Relaxed structures: WMo3S3Se5

One point defect at a time was put into WMo3S3Se5: S-on-Mo antisite (next to 2 S and 4 Se); Mo vacancy (next to 4 S and 2 Se). The perfect cell has 24 atoms. Its lattice was held, and the atoms relaxed.

WMo3S3Se5 (Cm), relaxed in r2SCAN+D3(BJ):
{"group": "Cm", "cell": {"a": 26.261, "b": 3.252, "c": 5.626, "beta": 102.03}, "sites": [["Mo", "2a", 0.1233, 0.5, 0.2915], ["Mo", "2a", 0.1236, 0, 0.798], ["Mo", "2a", 0.3754, 0, 0.6969], ["S", "2a", 0.0645, 0.5, 0.9034], ["S", "2a", 0.3154, 0.5, 0.4789], ["S", "2a", 0.4355, 0.5, 0.5964], ["Se", "2a", 0.0583, 0, 0.3989], ["Se", "2a", 0.1882, 0, 0.5241], ["Se", "2a", 0.1895, 0.5, 0.0259], ["Se", "2a", 0.3107, 0, 0.9743], ["Se", "2a", 0.4403, 0, 0.0997], ["W", "2a", 0.3755, 0.5, 0.2122]]}

WMo3S3Se5 (Cm), relaxed in rVV10:
{"group": "Cm", "cell": {"a": 26.467, "b": 3.303, "c": 5.715, "beta": 102.03}, "sites": [["Mo", "2a", 0.1232, 0.5, 0.2921], ["Mo", "2a", 0.1235, 0, 0.799], ["Mo", "2a", 0.3754, 0, 0.6956], ["S", "2a", 0.0641, 0.5, 0.9043], ["S", "2a", 0.315, 0.5, 0.4782], ["S", "2a", 0.4359, 0.5, 0.5957], ["Se", "2a", 0.0575, 0, 0.3996], ["Se", "2a", 0.1888, 0, 0.5251], ["Se", "2a", 0.1902, 0.5, 0.027], ["Se", "2a", 0.31, 0, 0.973], ["Se", "2a", 0.441, 0, 0.0987], ["W", "2a", 0.3755, 0.5, 0.2118]]}

A neutral S-on-Mo antisite (next to 2 S and 4 Se) in WMo3S3Se5 (Cm), 24-atom cell, relaxed in r2SCAN+D3(BJ):
24
Lattice="-1.1532 -3.2516 5.5067 1.1532 -3.2516 -5.5067 13.1306 -1.6258 -0.0472" pbc="T T T"
W 10.774 -4.878 -4.42
Se 2.164 -3.251 -3.472
S 8.884 -4.875 -2.946
Se 5.331 -3.252 -2.576
S 11.903 -4.878 -2.31
Mo 10.205 -6.502 -1.752
Mo 10.208 -3.253 -1.75
S 1.856 -4.919 -0.606
S 1.856 -1.584 -0.607
S 3.433 -3.252 -0.315
Se 8.19 -6.504 -0.215
Se 8.191 -3.251 -0.218
Se 5.022 -4.981 0.175
Se 5.022 -1.522 0.175
Se 11.448 -6.5 0.459
Se 11.45 -3.255 0.461
W 9.615 -4.877 1.087
Mo 2.889 -4.933 1.565
Mo 2.889 -1.57 1.564
Se 1.08 -3.251 2.174
S 7.729 -4.879 2.564
Se 4.337 -3.251 2.842
S 10.749 -4.877 3.199
Mo 2.342 -3.252 4.356

A neutral S-on-Mo antisite (next to 2 S and 4 Se) in WMo3S3Se5 (Cm), 24-atom cell, relaxed in rVV10:
24
Lattice="-1.1667 -3.3033 5.5945 1.1667 -3.3033 -5.5945 13.2334 -1.6517 -0.0587" pbc="T T T"
W 10.867 -4.955 -4.504
Se 2.159 -3.303 -3.509
S 8.95 -4.953 -3.006
Se 5.387 -3.304 -2.611
S 12.014 -4.955 -2.363
Mo 10.294 -6.605 -1.798
Mo 10.296 -3.304 -1.796
S 1.837 -5.014 -0.611
S 1.841 -1.597 -0.613
S 3.462 -3.305 -0.3
Se 8.244 -6.607 -0.237
Se 8.242 -3.302 -0.239
Se 5.087 -5.078 0.19
Se 5.086 -1.534 0.185
Se 11.561 -6.604 0.45
Se 11.564 -3.305 0.451
W 9.694 -4.954 1.091
Mo 2.902 -5.015 1.59
Mo 2.903 -1.588 1.587
Se 1.062 -3.301 2.204
S 7.782 -4.956 2.592
Se 4.377 -3.302 2.887
S 10.847 -4.954 3.232
Mo 2.342 -3.305 4.424

A neutral Mo vacancy (next to 4 S and 2 Se) in WMo3S3Se5 (Cm), 24-atom cell, relaxed in r2SCAN+D3(BJ):
23
Lattice="-1.1532 -3.2516 5.5067 1.1532 -3.2516 -5.5067 13.1306 -1.6258 -0.0472" pbc="T T T"
W 10.772 -4.775 -4.237
Se 2.209 -3.262 -3.355
S 9.082 -5.106 -2.658
Se 5.477 -3.267 -2.663
S 12.149 -4.563 -2.366
Mo 10.214 -3.279 -1.74
Mo 3.453 -3.261 -1.158
S 1.787 -4.89 -0.566
S 1.789 -1.635 -0.561
Se 8.265 -3.237 -0.091
Se 4.922 -4.881 0.089
Se 4.926 -1.644 0.097
Se 7.985 -6.498 0.172
Se 11.298 -6.423 0.191
Se 11.429 -3.175 0.518
W 9.703 -4.914 1.201
Mo 2.888 -4.889 1.565
Mo 2.886 -1.643 1.569
Se 1.047 -3.27 2.161
S 7.721 -5.103 2.57
Se 4.326 -3.267 2.846
S 10.723 -4.797 3.208
Mo 2.307 -3.265 4.354

A neutral Mo vacancy (next to 4 S and 2 Se) in WMo3S3Se5 (Cm), 24-atom cell, relaxed in rVV10:
23
Lattice="-1.1667 -3.3033 5.5945 1.1667 -3.3033 -5.5945 13.2334 -1.6517 -0.0587" pbc="T T T"
W 10.855 -4.852 -4.318
Se 2.21 -3.314 -3.405
S 9.132 -5.177 -2.717
Se 5.541 -3.319 -2.703
S 12.25 -4.641 -2.418
Mo 10.286 -3.331 -1.784
Mo 3.479 -3.313 -1.173
S 1.793 -4.968 -0.57
S 1.795 -1.661 -0.565
Se 8.308 -3.294 -0.104
Se 8.044 -6.609 0.128
Se 4.98 -4.958 0.093
Se 4.985 -1.67 0.101
Se 11.405 -6.527 0.18
Se 11.529 -3.23 0.508
W 9.776 -4.996 1.212
Mo 2.91 -4.967 1.592
Mo 2.908 -1.669 1.596
Se 1.034 -3.322 2.199
S 7.773 -5.157 2.625
Se 4.376 -3.319 2.894
S 10.821 -4.883 3.244
Mo 2.321 -3.316 4.428
